Relaxed structures: Ga4P3Sb

Films of Ga4P3Sb with (100) faces were cut to different thicknesses. Each has the bulk's composition, and bare surfaces. The in-plane lattice was held at the bulk's, and all atoms relaxed.

Ga4P3Sb (I-42m), relaxed in PBEsol:
{"group": "I-42m", "cell": {"a": 5.606, "c": 11.176}, "sites": [["Ga", "8i", 0.232, 0.232, 0.8685], ["P", "2a", 0, 0, 0], ["P", "4d", 0, 0.5, 0.25], ["Sb", "2b", 0, 0, 0.5]]}

The (100) surface of Ga4P3Sb (I-42m), 5.6 Å film, relaxed in PBEsol:
16
Lattice="5.606 0 0 0 11.1758 0 0 0 18.4051" pbc="T T F"
P 2.803 5.588 7.243
Sb 2.803 0 7.866
P 4.773 2.218 8.018
P 0.833 8.958 8.018
Ga 0.953 4.106 8.104
Ga 4.653 7.07 8.104
Ga 3.743 4.19 8.951
Ga 1.863 6.985 8.951
Ga 0.94 1.398 9.454
Ga 4.666 9.778 9.454
Ga 3.756 1.482 10.301
Ga 1.85 9.694 10.301
P 1.97 3.37 10.387
P 3.636 7.806 10.387
Sb 0 5.588 10.539
P 0 0 11.162

The (100) surface of Ga4P3Sb (I-42m), 8.4 Å film, relaxed in PBEsol:
24
Lattice="5.606 0 0 0 11.1758 0 0 0 21.2081" pbc="T T F"
Ga 0.716 4.573 7.308
Ga 4.89 6.603 7.308
Sb 2.803 0 7.477
P 5.347 2.519 7.804
P 0.259 8.657 7.804
P 2.803 5.588 7.898
Ga 1.333 1.359 9.198
Ga 4.044 3.971 9.16
Ga 1.562 7.205 9.16
Ga 4.273 9.817 9.198
P 0 0 10.604
P 2.803 2.646 10.604
Sb 0 5.588 10.604
P 2.803 8.53 10.604
Ga 4.273 1.359 12.01
Ga 1.562 3.971 12.048
Ga 4.044 7.205 12.048
Ga 1.333 9.817 12.01
P 2.803 5.588 13.31
P 0.259 2.519 13.404
P 5.347 8.657 13.404
Sb 2.803 0 13.731
Ga 4.89 4.573 13.9
Ga 0.716 6.603 13.9

The (100) surface of Ga4P3Sb (I-42m), 11.2 Å film, relaxed in PBEsol:
32
Lattice="5.606 0 0 0 11.1758 0 0 0 24.0111" pbc="T T F"
Sb 2.803 0 7.576
P 2.803 5.588 7.635
Ga 0.931 3.94 7.749
Ga 4.675 7.236 7.749
P 4.99 2.199 7.874
P 0.616 8.977 7.874
Ga 3.873 3.955 9.09
Ga 1.733 7.221 9.09
Ga 1.225 1.303 9.275
Ga 4.381 9.873 9.275
Sb 0 5.588 10.361
P 2.633 2.696 10.648
P 2.973 8.48 10.648
P 0 0 10.774
Ga 4.205 1.467 11.964
Ga 1.402 4.121 12.047
Ga 4.204 7.055 12.047
Ga 1.401 9.709 11.964
P 2.803 5.588 13.237
P 5.436 2.892 13.363
P 0.17 8.284 13.363
Sb 2.803 0 13.65
Ga 4.028 4.285 14.736
Ga 1.578 6.891 14.736
Ga 1.07 1.633 14.921
Ga 4.536 9.543 14.921
P 2.187 3.389 16.137
P 3.419 7.787 16.137
Ga 3.734 1.648 16.262
Ga 1.872 9.527 16.262
P 0 0 16.376
Sb 0 5.588 16.435

The (100) surface of Ga4P3Sb (I-42m), 14.0 Å film, relaxed in PBEsol:
40
Lattice="5.606 0 0 0 11.1758 0 0 0 26.8141" pbc="T T F"
Sb 2.803 0 7.56
P 2.803 5.588 7.602
Ga 0.964 3.901 7.696
Ga 4.642 7.275 7.696
P 5.015 2.191 7.887
P 0.591 8.985 7.887
Ga 3.916 3.991 9.064
Ga 1.69 7.185 9.064
Ga 1.287 1.315 9.291
Ga 4.319 9.861 9.291
Sb 0 5.588 10.407
P 2.707 2.754 10.647
P 2.899 8.422 10.647
P 0 0 10.722
Ga 4.298 1.517 11.94
Ga 1.308 9.658 11.94
Ga 1.467 4.16 12.068
Ga 4.139 7.016 12.068
Sb 2.803 0 13.407
P 0 2.876 13.407
P 2.803 5.588 13.407
P 0 8.3 13.407
Ga 4.139 4.16 14.746
Ga 1.467 7.016 14.746
Ga 1.308 1.517 14.874
Ga 4.298 9.658 14.874
P 0 0 16.092
P 2.899 2.754 16.167
P 2.707 8.422 16.167
Sb 0 5.588 16.407
Ga 4.319 1.315 17.523
Ga 1.287 9.861 17.523
Ga 1.69 3.991 17.75
Ga 3.916 7.185 17.75
P 0.591 2.191 18.927
P 5.015 8.985 18.927
Ga 4.642 3.901 19.118
Ga 0.964 7.275 19.118
P 2.803 5.588 19.212
Sb 2.803 0 19.255
